CaTiNbIr2 (I-4m2)

The starting structure is a calculated one from the Open Quantum Materials Database.

Our DFT code relaxed the cell in r2SCAN, with our DFT code's soft PAW datasets, plane waves to 500 eV, Gaussian smearing of 0.1 eV. A copy was also relaxed with PBEsol (our DFT code).

Computing times, on virtual CPUs of a shared AMD EPYC server
Method | k-points | One run
r2SCAN (our DFT code) | 9×9×9 | 57 s on 1 CPU
PBEsol (our DFT code) | 9×9×9 | 32 s on 1 CPU
revTPSS (VASP) | 9×9×9 | not given
r2SCAN-L (VASP) | 9×9×9 | not given
HSE06 (our DFT code) | 7×7×7 | 65 s on 4 CPUs
PBEsol+DMFT (w2dynamics) | 10×10×10 | not given
One run is the wall time to compute the 5-atom cell from scratch, at fixed geometry with those k-points, plus any analysis of its bands, orbitals and charges, which differs between methods. DMFT's k-points and times are for primitive cells, which can have fewer atoms, and one run covers its bands and all the iterations of its loop.

The plasma energy is the unscreened one, from the bands' slopes on the Fermi surface, which was sampled on a fine grid of its own, and not on the k-mesh. It is not the plasmon's energy, which is shifted by transitions between bands. Among metals that have been measured, Drude fits to optical data mostly come within 10% of such values for simple and noble metals. They are up to about 40% lower for transition metals and their compounds, and lower still for strongly correlated ones. The mean over directions is a root mean square. Spin-orbit coupling can matter with Ir: in tests on metals with 5d elements, it lowered the plasma energy by 5% typically and 17% at most. The resistivity is only the part that phonons cause in a perfect, ordered crystal, by the Boltzmann equation with harmonic phonons and no thermal expansion. In tests, half of 74 compounds measured 1.1 to 2 times r2SCAN's value, or 1.2 to 2.1 times PBEsol's, in part from their defects. A quarter measured more, carbides often several times as much, and a few about a third less than was computed. Spin-orbit coupling is left out, and can matter with Ir: in tests with Ta, W, Re, Ir and Pt, leaving it out put the resistivity 4 to 36% low. The mean over directions is the inverse of the mean conductivity, and is near a polycrystal's value.

Property | r2SCAN | PBEsol
Formation energy (eV/atom) | −0.683 | −0.540
Volume per atom (Å³) | 20.02 | 19.64
Resistivity from phonons at 300 K (mean over directions), in μΩ cm | 25.7 | 27.3
Drude plasma energy (mean over directions), in eV | 3.35 | 3.25

It has no band gap in r2SCAN. It has none in HSE06 either. Dynamical mean-field theory (PBEsol+DMFT in w2dynamics; U = 3 eV and J = 0.48 eV on Nb d; U = 3.7 eV and J = 0.57 eV on Ti d) describes the paramagnet at 600 K. Such results depend on U and J. The paramagnet is a Fermi liquid. It has a mass enhancement of 1.1 and no large unscreened d moment.

At 0 K, r2SCAN finds no imaginary vibration in a supercell of 135 atoms.

The crystal is tetragonal (I-4m2). Its primitive cell in extended XYZ format, in Å:
5
Lattice="-4.3605 0 0 0 4.3605 0 2.1803 -2.1803 -5.2645" pbc="T T T"
Ca 0 0 0
Ti 0 2.18 -2.632
Nb -2.18 0 -2.632
Ir -2.18 2.18 -1.284
Ir 0 0 -3.981